Relaxed structures: LuBiO4

In LuBiO4, every Bi atom was replaced by Nb or Sb. Each began in the structure of LuBiO4, and the atoms and the lattice relaxed within its symmetry.

LuBiO4 (I41/a), unstable to distortion according to a learned potential, relaxed in BEEF-vdW (VASP):
{"group": "I4_1/a", "origin": 2, "cell": {"a": 5.347, "c": 11.234}, "sites": [["Bi", "4a", 0, 0.25, 0.125], ["Lu", "4b", 0, 0.25, 0.625], ["O", "16f", 0.2046, 0.4883, 0.7797]]}

LuBiO4 (I41/a), unstable to distortion according to a learned potential, relaxed in r2SCAN+D3(BJ) (our DFT code):
{"group": "I4_1/a", "origin": 2, "cell": {"a": 5.249, "c": 10.959}, "sites": [["Bi", "4a", 0, 0.25, 0.125], ["Lu", "4b", 0, 0.25, 0.625], ["O", "16f", 0.2054, 0.4905, 0.7786]]}

LuNbO4 (I41/a), relaxed in PBEsol (our DFT code):
{"group": "I4_1/a", "origin": 2, "cell": {"a": 5.114, "c": 10.742}, "sites": [["Lu", "4b", 0, 0.25, 0.625], ["Nb", "4a", 0, 0.25, 0.125], ["O", "16f", 0.1847, 0.4981, 0.7835]]}

LuNbO4 (I41/a), relaxed in BEEF-vdW (VASP):
{"group": "I4_1/a", "origin": 2, "cell": {"a": 5.196, "c": 11.033}, "sites": [["Lu", "4b", 0, 0.25, 0.625], ["Nb", "4a", 0, 0.25, 0.125], ["O", "16f", 0.1765, 0.4956, 0.7866]]}

LuNbO4 (I41/a), relaxed in r2SCAN+D3(BJ) (our DFT code):
{"group": "I4_1/a", "origin": 2, "cell": {"a": 5.119, "c": 10.765}, "sites": [["Lu", "4b", 0, 0.25, 0.625], ["Nb", "4a", 0, 0.25, 0.125], ["O", "16f", 0.1842, 0.498, 0.7839]]}

LuSbO4 (I41/a), unstable to distortion according to a learned potential, relaxed in PBEsol (our DFT code):
{"group": "I4_1/a", "origin": 2, "cell": {"a": 5.139, "c": 10.876}, "sites": [["Lu", "4b", 0, 0.25, 0.625], ["O", "16f", 0.1902, 0.4945, 0.7837], ["Sb", "4a", 0, 0.25, 0.125]]}

LuSbO4 (I41/a), unstable to distortion according to a learned potential, relaxed in BEEF-vdW (VASP):
{"group": "I4_1/a", "origin": 2, "cell": {"a": 5.219, "c": 11.153}, "sites": [["Lu", "4b", 0, 0.25, 0.625], ["O", "16f", 0.1848, 0.4925, 0.7864], ["Sb", "4a", 0, 0.25, 0.125]]}

LuSbO4 (I41/a), unstable to distortion according to a learned potential, relaxed in r2SCAN+D3(BJ) (our DFT code):
{"group": "I4_1/a", "origin": 2, "cell": {"a": 5.134, "c": 10.896}, "sites": [["Lu", "4b", 0, 0.25, 0.625], ["O", "16f", 0.1866, 0.4943, 0.7851], ["Sb", "4a", 0, 0.25, 0.125]]}

LuNbO4 (I41/a), held on the lattice of LuBiO4, relaxed in HSE06 (our DFT code):
{"group": "I4_1/a", "origin": 2, "cell": {"a": 5.259, "c": 11.044}, "sites": [["Lu", "4b", 0, 0.25, 0.625], ["Nb", "4a", 0, 0.25, 0.125], ["O", "16f", 0.1702, 0.4965, 0.7879]]}

LuNbO4 (I41/a), held on the lattice of LuBiO4, relaxed in PBEsol (our DFT code):
{"group": "I4_1/a", "origin": 2, "cell": {"a": 5.252, "c": 10.938}, "sites": [["Lu", "4b", 0, 0.25, 0.625], ["Nb", "4a", 0, 0.25, 0.125], ["O", "16f", 0.1732, 0.4956, 0.7863]]}

LuNbO4 (I41/a), held on the lattice of LuBiO4, relaxed in r2SCAN (our DFT code):
{"group": "I4_1/a", "origin": 2, "cell": {"a": 5.264, "c": 11.011}, "sites": [["Lu", "4b", 0, 0.25, 0.625], ["Nb", "4a", 0, 0.25, 0.125], ["O", "16f", 0.1728, 0.4956, 0.7872]]}

LuNbO4 (I41/a), held on the lattice of LuBiO4, relaxed in BEEF-vdW (VASP):
{"group": "I4_1/a", "origin": 2, "cell": {"a": 5.347, "c": 11.234}, "sites": [["Lu", "4b", 0, 0.25, 0.625], ["Nb", "4a", 0, 0.25, 0.125], ["O", "16f", 0.1655, 0.4945, 0.7889]]}

LuNbO4 (I41/a), held on the lattice of LuBiO4, relaxed in r2SCAN+D3(BJ) (our DFT code):
{"group": "I4_1/a", "origin": 2, "cell": {"a": 5.249, "c": 10.959}, "sites": [["Lu", "4b", 0, 0.25, 0.625], ["Nb", "4a", 0, 0.25, 0.125], ["O", "16f", 0.1741, 0.4959, 0.7867]]}
